Relaxed structures: GaSe2

In GaSe2, every Ga atom was replaced by Al or In. Each began in the structure of GaSe2, and the atoms and the lattice relaxed within its symmetry.

GaSe2 (P1), relaxed in HSE06 (VASP):
6
Lattice="3.8789 0.1901 -0.2273 0.9967 0.0245 -6.2732 0.657 6.6916 -2.687" pbc="T T T"
Se 2.021 4.63 -8.037
Ga 4.867 0.227 -6.498
Se 2.843 1.68 -6.397
Ga 2.299 5.024 -5.712
Se 4.21 6.583 -5.331
Se 2.471 2.976 -4.456

AlSe2 (P1), relaxed in HSE06 (VASP):
6
Lattice="3.8654 0.1337 -0.1736 0.9136 -0.0038 -6.2164 0.5292 6.6261 -2.6437" pbc="T T T"
Se 1.858 4.591 -7.931
Se 2.791 1.618 -6.339
Al 0.923 0.035 -6.216
Al 2.142 4.932 -5.625
Se 4.061 6.428 -5.201
Se 2.272 2.88 -4.393

AlSe2 (P1), relaxed in PBEsol (VASP) (doubtful: this method may have relaxed the cell to another structure than the given one):
6
Lattice="3.8247 -0.0084 0.0338 0.5956 -0.1005 -5.7436 0.1572 6.4377 -2.3676" pbc="T T T"
Al 4.399 -0.068 -5.715
Se 2.474 1.442 -5.679
Al 1.777 4.667 -5.103
Se 3.696 6.188 -4.768
Se 1.767 2.766 -3.671
Se 0.546 4.273 -1.623

AlSe2 (P1), relaxed in r2SCAN (VASP):
6
Lattice="3.872 0.0647 -0.1057 0.8131 -0.041 -6.101 0.3722 6.5419 -2.5692" pbc="T T T"
Se 1.613 4.451 -7.784
Se 2.726 1.545 -6.169
Al 0.828 0.003 -6.11
Al 1.969 4.819 -5.483
Se 3.906 6.3 -5.068
Se 2.101 2.796 -4.21

InSe2 (P1), relaxed in HSE06 (VASP):
6
Lattice="4.1157 0.0804 -0.0097 0.7099 -0.0599 -6.3692 0.352 6.9483 -2.662" pbc="T T T"
In 4.674 0.033 -6.315
Se 2.608 1.686 -6.328
In 2.032 5.121 -5.681
Se 4.065 6.778 -5.242
Se 2.221 2.923 -4.341
Se 0.965 4.703 -1.807

InSe2 (P1), relaxed in PBEsol (VASP) (doubtful: this method may have relaxed the cell to another structure than the given one):
6
Lattice="4.074 -0.0645 0.1333 0.4871 -0.0848 -5.9015 0.0145 6.6686 -2.4627" pbc="T T T"
In 4.471 -0.125 -5.699
Se 2.448 1.533 -5.713
In 1.826 4.839 -5.314
Se 3.857 6.488 -4.966
Se 1.687 2.895 -3.631
Se 0.36 4.216 -1.745

InSe2 (P1), relaxed in r2SCAN (VASP):
6
Lattice="4.0978 -0.0282 0.0908 0.556 -0.1473 -6.1865 0.1028 6.8646 -2.508" pbc="T T T"
Se 2.465 1.561 -6.077
In 4.48 -0.16 -6.011
In 1.768 4.969 -5.429
Se 3.82 6.612 -4.999
Se 1.979 2.786 -4.072
Se 0.714 4.58 -1.717

InSe2 (P1), relaxed in LAK (VASP):
6
Lattice="4.1812 0.0424 -0.0053 0.7158 -0.1208 -6.4924 0.2904 6.9638 -2.6545" pbc="T T T"
Se 1.638 4.605 -8.259
In 4.714 -0.063 -6.467
Se 2.641 1.639 -6.438
In 1.999 5.083 -5.731
Se 4.08 6.742 -5.286
Se 2.248 2.839 -4.405

AlSe2 (P1), held on the lattice of GaSe2, relaxed in HSE06 (VASP):
6
Lattice="3.877 0.1958 -0.2258 0.9947 0.0281 -6.2579 0.6657 6.6944 -2.6826" pbc="T T T"
Se 2.061 4.695 -8.003
Se 2.86 1.677 -6.41
Al 1.008 0.067 -6.259
Al 2.299 5.022 -5.692
Se 4.208 6.542 -5.288
Se 2.41 2.965 -4.467

AlSe2 (P1), held on the lattice of GaSe2, relaxed in PBEsol (VASP) (doubtful: this method may have relaxed the cell to another structure than the given one):
6
Lattice="3.8415 0.0111 -0.0153 0.6725 -0.0757 -5.8403 0.2246 6.3761 -2.4319" pbc="T T T"
Se 2.577 1.467 -5.803
Al 1.847 4.649 -5.222
Se 3.772 6.165 -4.889
Se 1.861 2.744 -3.789
Se 0.604 4.228 -1.659
Al 0.003 0.036 -0.021

AlSe2 (P1), held on the lattice of GaSe2, relaxed in r2SCAN (VASP):
6
Lattice="3.8791 0.0944 -0.1328 0.8549 -0.0327 -6.1299 0.4383 6.5778 -2.5844" pbc="T T T"
Se 1.711 4.5 -7.819
Se 2.764 1.568 -6.216
Al 0.873 0.012 -6.139
Al 2.046 4.862 -5.517
Se 3.981 6.353 -5.109
Se 2.17 2.829 -4.256
